Co8RhPt (P4/m)

Co8RhPt was modelled from Co4Pt (I4/m) by replacing 50% of the Pt by Rh in an ordered pattern.

r2SCAN: meta-GGA DFT (our DFT code), gave the structure
HSE06: hybrid DFT (our DFT code), relaxed for itself
PBEsol: plane-wave DFT (our DFT code), relaxed for itself
PBEsol+SOC: plane-wave DFT (VASP), at the r2SCAN geometry

Computing times, on virtual CPUs of a shared AMD EPYC server
Method | k-points | One run
r2SCAN (our DFT code) | 10×6×6 | 2.4 min on 1 CPU
PBEsol (our DFT code) | 10×6×6 | 92 s on 1 CPU
PBEsol+SOC (VASP) | 10×6×6 | not given
r2SCAN (our DFT code, second run) | 10×6×6 | 87 s on 1 CPU
HSE06 (our DFT code) | 10×6×6 | 1.9 min on 16 CPUs
PBEsol+DMFT (w2dynamics) | 10×6×6 | not given
One run is the wall time to compute the 10-atom cell from scratch, at fixed geometry with those k-points, plus any analysis of its bands, orbitals and charges, which differs between methods. DMFT's k-points and times are for primitive cells, which can have fewer atoms, and one run covers its bands and all the iterations of its loop.

r2SCAN tends to overstate a metal's moments. HSE06 tends to make a metal's bands too wide and its moments too large, so a GGA is often nearer to measurement. The density of states is a broadened average over interpolated bands, and can be 20% or more from the value at the Fermi level itself. Bulk Co8RhPt was computed with parallel spins. At its relaxed geometry under PBEsol, the lower of two antiparallel starts ends about 65 meV per magnetic atom higher, and no other order was tried.

Property | r2SCAN | HSE06 | PBEsol | PBEsol+SOC
Formation energy (eV/atom) | −0.034 | −0.278 | 0.019 | n/a
Spin moment per atom (μB) | 1.67 | 1.80 | 1.45 | 1.46
Volume per atom (Å³) | 11.78 | 12.81 | 11.34 | n/a
Bulk modulus (GPa) | n/a | n/a | 242 | n/a
Density of states within 0.4 eV of E_F (states/eV per atom) | 0.86 | 0.32 | 1.22 | 1.25
Shear modulus (GPa) | n/a | n/a | 106 | n/a

It has no band gap in r2SCAN, and the states at the Fermi level are mainly Co d. It has none in HSE06 either. The machine-learned potential PET-OMat-S disagrees on the bulk modulus, giving 145 GPa. Dynamical mean-field theory (PBEsol+DMFT in w2dynamics; U = 7.3 eV and J = 0.88 eV on Co d; U = 4.5 eV and J = 0.67 eV on Rh d) describes the paramagnet at 600 K. Such results depend on U and J. The paramagnet is a Fermi liquid. It has a mass enhancement of 2.5 and unscreened d moments of up to 0.9 μB.

At 0 K, r2SCAN finds no imaginary vibration at the zone centre.

The crystal is tetragonal (P4/m). Its primitive cell in fractional coordinates:
a, b, c = 3.577, 5.738, 5.738 Å; α, β, γ = 90°, 90°, 90°
Co 0 0.1911 0.4013
Co 0.5 0.6961 0.9036
Co 0.5 0.3039 0.0964
Co 0 0.8089 0.5987
Co 0 0.5987 0.1911
Co 0.5 0.0964 0.6961
Co 0.5 0.9036 0.3039
Co 0 0.4013 0.8089
Rh 0 0 0
Pt 0.5 0.5 0.5